Relaxed structures: Ge2SiN4

In Ge2SiN4, a fraction x of the Si atoms was replaced by Sn. Every composition used one cell of 14 atoms with 2 of these sites, and the atoms and the lattice relaxed.

Ge2SnN4 (P21/m), relaxed in PBE (VASP):
{"group": "P2_1/m", "cell": {"a": 8.35, "b": 3.221, "c": 8.418, "beta": 119.15}, "sites": [["Ge", "2e", 0.1616, 0.25, 0.7538], ["Ge", "2e", 0.2275, 0.25, 0.4082], ["N", "2e", 0.0273, 0.75, 0.6942], ["N", "2e", 0.2937, 0.75, 0.3388], ["N", "2e", 0.3189, 0.25, 0.6573], ["N", "2e", 0.3208, 0.25, 0.0022], ["Sn", "2e", 0.4048, 0.75, 0.1661]]}
